Monoclinic In2Ga6P6AsSb from first principles

This crystal was built from In8P6AsSb (Cm; itself made from InP by substitution) by replacing 75% of the In by Ga in an ordered pattern.

How was it computed?
Structure relaxed by PBE in the program VASP. Relaxed separately: the machine-learned potential MACE-MPA-0.

Computing times, on virtual CPUs of a shared server
Method | k-points | One run
PBE (VASP) | 6×3×6 | 3.2 min on 8 CPUs
MACE-MPA-0 | n/a | under 1 s on 1 CPU
One run is the wall time to compute the 16-atom cell from scratch, at fixed geometry with those k-points, plus any analysis of its bands, orbitals and charges, which differs between methods.

The formation energy's elemental references include orthorhombic P.

Where are the atoms?
The crystal is monoclinic (Cm). Its primitive cell in POSCAR format:
In2Ga6P6AsSb
1.0
0 4.0558 0
7.0292 0 0.016
-1.2093 -2.0279 -13.2632
P As Ga In Sb
6 1 6 2 1
Direct
0.4012 0.4648 0.8024
0.786 0.5845 0.5721
0.1538 0.7113 0.3075
0.9024 0.9746 0.8049
0.282 0.1046 0.564
0.0338 0.3301 0.0677
0.6604 0.2219 0.3208
0.993 0.0191 0.9861
0.3721 0.1263 0.7442
0.7548 0.2555 0.5096
0.125 0.372 0.25
0.876 0.6269 0.752
0.6302 0.8734 0.2605
0.4973 0.4802 0.9946
0.2507 0.7462 0.5013
0.5312 0.8586 0.0624

What is known of its stability?
At 0 K, MACE-MPA-0 finds no imaginary vibration in a supercell of 32 atoms. Its PBE energy of mixing from In8P6AsSb and Ga8P6AsSb in the Cm structure is +21 meV/atom.

What does the calculation predict?
Property | Method and value
Formation energy (eV/atom) | PBE gives −0.288, MACE-MPA-0 gives −0.303
Volume per atom (Å³) | PBE gives 23.63, MACE-MPA-0 gives 23.68
Bulk modulus (GPa) | MACE-MPA-0 gives 68

It has no band gap in PBE. The tight-binding model GFN1-xTB has no result, as it failed a test of convergence.